Relaxed structures: C4H2N2O4

Hydrostatic pressure was applied to C4H2N2O4. The atoms and the lattice relaxed at each pressure.

C4H2N2O4 (P21/c), relaxed in r2SCAN+D3(BJ):
{"group": "P2_1/c", "cell": {"a": 4.999, "b": 8.576, "c": 6.427, "beta": 123.45}, "sites": [["C", "4e", 0.1078, 0.1361, 0.9377], ["C", "4e", 0.3385, 0.0263, 0.1502], ["H", "4e", 0.3693, 0.6768, 0.8304], ["N", "4e", 0.2107, 0.6019, 0.6916], ["O", "4e", 0.2159, 0.2482, 0.8928], ["O", "4e", 0.3779, 0.555, 0.2278]]}

C4H2N2O4 (P21/c), relaxed in rVV10:
{"group": "P2_1/c", "cell": {"a": 5.032, "b": 8.63, "c": 6.474, "beta": 123.86}, "sites": [["C", "4e", 0.1092, 0.136, 0.9381], ["C", "4e", 0.3406, 0.0263, 0.1521], ["H", "4e", 0.3716, 0.6771, 0.8333], ["N", "4e", 0.2114, 0.6018, 0.6931], ["O", "4e", 0.2177, 0.2486, 0.8931], ["O", "4e", 0.3728, 0.5543, 0.2235]]}

C4H2N2O4 (P21/c), relaxed in r2SCAN+D3(BJ)-ATM:
{"group": "P2_1/c", "cell": {"a": 5.013, "b": 8.588, "c": 6.449, "beta": 123.45}, "sites": [["C", "4e", 0.1077, 0.1361, 0.9381], ["C", "4e", 0.3376, 0.0263, 0.1499], ["H", "4e", 0.3681, 0.6767, 0.829], ["N", "4e", 0.21, 0.6018, 0.6908], ["O", "4e", 0.2154, 0.2481, 0.8936], ["O", "4e", 0.3796, 0.555, 0.2284]]}

C4H2N2O4 (P21/c), at 1.5 GPa, relaxed in r2SCAN+D3(BJ):
{"group": "P2_1/c", "cell": {"a": 4.889, "b": 8.499, "c": 6.264, "beta": 123.18}, "sites": [["C", "4e", 0.1094, 0.1364, 0.9349], ["C", "4e", 0.3442, 0.0264, 0.1521], ["H", "4e", 0.3762, 0.6776, 0.8386], ["N", "4e", 0.2145, 0.6023, 0.6959], ["O", "4e", 0.2198, 0.2493, 0.8878], ["O", "4e", 0.3666, 0.5556, 0.2242]]}

C4H2N2O4 (P21/c), at 1.5 GPa, relaxed in rVV10:
{"group": "P2_1/c", "cell": {"a": 4.928, "b": 8.555, "c": 6.318, "beta": 123.56}, "sites": [["C", "4e", 0.1107, 0.1362, 0.9353], ["C", "4e", 0.3457, 0.0264, 0.1536], ["H", "4e", 0.3777, 0.6778, 0.8411], ["N", "4e", 0.2147, 0.6022, 0.6973], ["O", "4e", 0.2213, 0.2494, 0.888], ["O", "4e", 0.3626, 0.5547, 0.2205]]}

C4H2N2O4 (P21/c), at 1.5 GPa, relaxed in r2SCAN+D3(BJ)-ATM:
{"group": "P2_1/c", "cell": {"a": 4.904, "b": 8.505, "c": 6.286, "beta": 123.27}, "sites": [["C", "4e", 0.109, 0.1364, 0.935], ["C", "4e", 0.3435, 0.0264, 0.1519], ["H", "4e", 0.3757, 0.6774, 0.838], ["N", "4e", 0.2143, 0.6022, 0.6956], ["O", "4e", 0.219, 0.2491, 0.8881], ["O", "4e", 0.3678, 0.5555, 0.2246]]}

C4H2N2O4 (P21/c), at 3 GPa, relaxed in r2SCAN+D3(BJ):
{"group": "P2_1/c", "cell": {"a": 4.817, "b": 8.429, "c": 6.163, "beta": 123.19}, "sites": [["C", "4e", 0.1095, 0.1365, 0.9317], ["C", "4e", 0.3485, 0.0268, 0.1532], ["H", "4e", 0.3831, 0.6776, 0.8461], ["N", "4e", 0.2184, 0.6022, 0.7], ["O", "4e", 0.2209, 0.2499, 0.8823], ["O", "4e", 0.358, 0.5565, 0.2221]]}

C4H2N2O4 (P21/c), at 3 GPa, relaxed in rVV10:
{"group": "P2_1/c", "cell": {"a": 4.858, "b": 8.487, "c": 6.214, "beta": 123.5}, "sites": [["C", "4e", 0.1108, 0.1362, 0.9322], ["C", "4e", 0.3497, 0.0267, 0.1544], ["H", "4e", 0.3839, 0.6779, 0.848], ["N", "4e", 0.2182, 0.6021, 0.701], ["O", "4e", 0.2223, 0.25, 0.3825], ["O", "4e", 0.3547, 0.5556, 0.2188]]}

C4H2N2O4 (P21/c), at 3 GPa, relaxed in r2SCAN+D3(BJ)-ATM:
{"group": "P2_1/c", "cell": {"a": 4.833, "b": 8.433, "c": 6.181, "beta": 123.3}, "sites": [["C", "4e", 0.1091, 0.1364, 0.9317], ["C", "4e", 0.348, 0.0267, 0.1529], ["H", "4e", 0.3828, 0.6775, 0.8457], ["N", "4e", 0.2182, 0.6022, 0.6998], ["O", "4e", 0.22, 0.2497, 0.8823], ["O", "4e", 0.3591, 0.5564, 0.2225]]}

C4H2N2O4 (P21/c), at 4.5 GPa, relaxed in r2SCAN+D3(BJ):
{"group": "P2_1/c", "cell": {"a": 4.771, "b": 8.363, "c": 6.092, "beta": 123.42}, "sites": [["C", "4e", 0.1084, 0.1363, 0.9281], ["C", "4e", 0.3522, 0.0272, 0.1537], ["H", "4e", 0.3906, 0.6772, 0.8534], ["N", "4e", 0.2227, 0.6019, 0.7041], ["O", "4e", 0.2195, 0.2498, 0.3759], ["O", "4e", 0.3508, 0.5577, 0.2209]]}

C4H2N2O4 (P21/c), at 4.5 GPa, relaxed in r2SCAN+D3(BJ)-ATM:
{"group": "P2_1/c", "cell": {"a": 4.784, "b": 8.366, "c": 6.11, "beta": 123.55}, "sites": [["C", "4e", 0.1079, 0.1362, 0.9278], ["C", "4e", 0.3518, 0.0273, 0.1535], ["H", "4e", 0.3907, 0.6769, 0.8534], ["N", "4e", 0.2228, 0.6016, 0.7042], ["O", "4e", 0.2186, 0.2499, 0.8755], ["O", "4e", 0.3517, 0.5577, 0.2212]]}

C4H2N2O4 (P21/c), at 6 GPa, relaxed in r2SCAN+D3(BJ):
{"group": "P2_1/c", "cell": {"a": 4.745, "b": 8.291, "c": 6.053, "beta": 124.05}, "sites": [["C", "4e", 0.1056, 0.1355, 0.9223], ["C", "4e", 0.3558, 0.028, 0.1538], ["H", "4e", 0.4006, 0.6756, 0.8629], ["N", "4e", 0.2286, 0.6005, 0.7098], ["O", "4e", 0.2152, 0.2494, 0.8662], ["O", "4e", 0.3439, 0.5596, 0.2203]]}

C4H2N2O4 (P21/c), at 6 GPa, relaxed in rVV10:
{"group": "P2_1/c", "cell": {"a": 4.78, "b": 8.356, "c": 6.101, "beta": 124.15}, "sites": [["C", "4e", 0.1071, 0.1355, 0.9237], ["C", "4e", 0.3565, 0.028, 0.1548], ["H", "4e", 0.4, 0.676, 0.8631], ["N", "4e", 0.2278, 0.6005, 0.7097], ["O", "4e", 0.2166, 0.25, 0.8676], ["O", "4e", 0.3415, 0.5589, 0.2173]]}

C4H2N2O4 (P21/c), at 6 GPa, relaxed in r2SCAN+D3(BJ)-ATM:
{"group": "P2_1/c", "cell": {"a": 4.752, "b": 8.3, "c": 6.063, "beta": 124.02}, "sites": [["C", "4e", 0.1057, 0.1356, 0.9229], ["C", "4e", 0.3552, 0.028, 0.1537], ["H", "4e", 0.3996, 0.6756, 0.8618], ["N", "4e", 0.228, 0.6006, 0.7092], ["O", "4e", 0.2152, 0.2494, 0.8671], ["O", "4e", 0.345, 0.5595, 0.2205]]}
